Computed properties of Rb2AuCl (Cmcm)

The starting structure is a calculated one from the Alexandria database (agm005660214).

How was it computed?
We optimised the atoms and lattice with plane-wave HSE06 in our DFT code, keeping the symmetry. We then ran MS2 (VASP) on the result. For comparison we relaxed it with r2SCAN (our DFT code) and the machine-learned potential PET-OMAD-S.

Computing times, on virtual CPUs of a shared AMD EPYC server
Method | k-points | One run
HSE06 (our DFT code) | 6×6×6 | 44 s on 8 CPUs
r2SCAN (our DFT code) | 6×6×6 | 87 s on 1 CPU
MS2 (VASP) | 6×6×6 | not given
TM (VASP) | 6×6×6 | not given
PET-OMAD-S | n/a | under 1 s on 1 CPU
One run is the wall time to compute the 8-atom cell from scratch, at fixed geometry with those k-points, plus any analysis of its bands, orbitals and charges, which differs between methods.

Where are the atoms?
The crystal is orthorhombic, Cmcm (No. 63), with a = 4.783 Å, b = 26.320 Å, c = 4.832 Å. Its sites are Cl 4c (0, 0.1898, 3/4); Rb 4c (0, 0.0664, 3/4), 4c (0, 0.6851, 1/4); Au 4c (0, 0.5341, 1/4).

What does the calculation predict?
Property | Method and value
Band gap (eV) | HSE06 gives 0.76, r2SCAN gives 0.70, MS2 gives 0.57
Formation energy (eV/atom) | HSE06 gives −1.140, r2SCAN gives −1.268, PET-OMAD-S gives −1.045
Volume per atom (Å³) | HSE06 gives 38.01, r2SCAN gives 36.63, PET-OMAD-S gives 35.51
Bulk modulus (GPa) | PET-OMAD-S gives 14
Harmonic-mean electron mass (m_e) | r2SCAN gives 0.569
Harmonic-mean hole mass (m_e) | r2SCAN gives 0.81
Shear modulus (GPa) | PET-OMAD-S gives 7
Debye temperature from elasticity (K) | PET-OMAD-S gives 125
Highest TO phonon at Γ (cm⁻¹) | HSE06 gives 143, r2SCAN gives 150, PET-OMAD-S gives 142

In HSE06 the gap is direct. Local-orbital PBEsol in the program CP2K disagrees on the band gap, giving 0.14 eV. PBEsol in our DFT code disagrees on the band gap, giving 0.22 eV.

What is known of its stability?
At 0 K, HSE06 finds no imaginary vibration at the zone centre.